C10H12N4O5Te (P1)

This crystal was derived from C10H12N4O5S (P1) by replacing S by Te.

VASP relaxed the cell in HSE06+D3, with PBE PAW potentials (H, C, N, O, Te_GW), a 520 eV cutoff, Gaussian smearing of 0.02 eV, 25% exact exchange screened at 0.2 1/Å, and energies, forces and stresses corrected to twice the k-points along each axis by r2SCAN's change. A copy was also relaxed with r2SCAN+D3(BJ) (our DFT code).

Computing times, on virtual CPUs of a shared AMD EPYC server
Method | k-points | One run
HSE06+D3 (VASP) | 3×2×2 | not given
r2SCAN+D3(BJ) (our DFT code) | 5×4×3 | 3.4 min on 1 CPU
mBJ (VASP) | 5×4×3 | not given
TASK (VASP) | 5×4×3 | not given
HISS (our DFT code) | 3×2×2 | 2.8 min on 1 CPU
One run is the wall time to compute the 32-atom cell from scratch, at fixed geometry with those k-points, plus any analysis of its bands, orbitals and charges, which differs between methods. Semilocal runs correct the energies, forces and stresses of HSE06+D3 (VASP) and HISS (our DFT code) for a coarse k-mesh, and a single run's time leaves them out.

Spin-orbit coupling is left out of the properties listed below, though the crystal holds Te. The formation energy's elemental references include diamond-cubic C. HSE06+D3 (VASP): In tests on layered crystals, this functional mostly had a layer's own lattice within 1%, but put the layers 2 to 3% too far apart. The HSE06+D3 k-mesh is coarse, which can put its gap about 0.05 eV off.

The crystal is triclinic (P1). Its primitive cell in POSCAR format:
C10H12N4O5Te
1.0
5.3103 -0.0642 -0.0055
-1.287 6.937 -0.1451
-1.0543 -3.4971 8.4549
H C N O Te
12 10 4 5 1
Direct
0.936 0.7902 0.7202
0.6547 0.5224 0.3057
0.6828 0.7513 0.4695
0.3106 0.9331 0.213
0.7837 0.964 0.2271
0.8969 0.7974 0.0663
0.7526 0.1932 0.0999
0.581 0.8874 0.8818
0.2092 0.1316 0.9447
0.0151 0.4382 0.9885
0.1236 0.524 0.1973
0.3937 0.6323 0.0179
0.9127 0.5544 0.4957
0.1587 0.3254 0.4946
0.2561 0.4271 0.6582
0.1885 0.6144 0.7423
0.4212 0.0897 0.4959
0.2037 0.0546 0.2362
0.9195 0.9609 0.1468
0.8747 0.0882 0.0479
0.148 0.2127 0.0561
0.1651 0.4381 0.0802
0.0105 0.6696 0.6545
0.738 0.6155 0.4208
0.9895 0.385 0.4137
0.2477 0.1521 0.4109
0.2782 0.7369 0.8867
0.5107 0.9387 0.4342
0.7581 0.9619 0.8842
0.3205 0.208 0.1837
0.4178 0.535 0.068
0.5002 0.2794 0.7428

Method | Band gap (eV) | Formation energy (eV/atom) | Volume per atom (Å³) | Harmonic-mean hole mass (m_e)
HSE06+D3 | 3.79 | n/a | 9.62 | 4.52
r2SCAN+D3(BJ) | 3.05 | −0.371 | 9.52 | n/a

In HSE06+D3 the gap is indirect. TASK in the program GPAW has no result, as it didn't converge within the allowed steps. The machine-learned potential MACE-MPA-0+D3(BJ) has no result, as it relaxes the crystal to another structure.

At 0 K, rVV10 in our DFT code finds no imaginary vibration at the zone centre.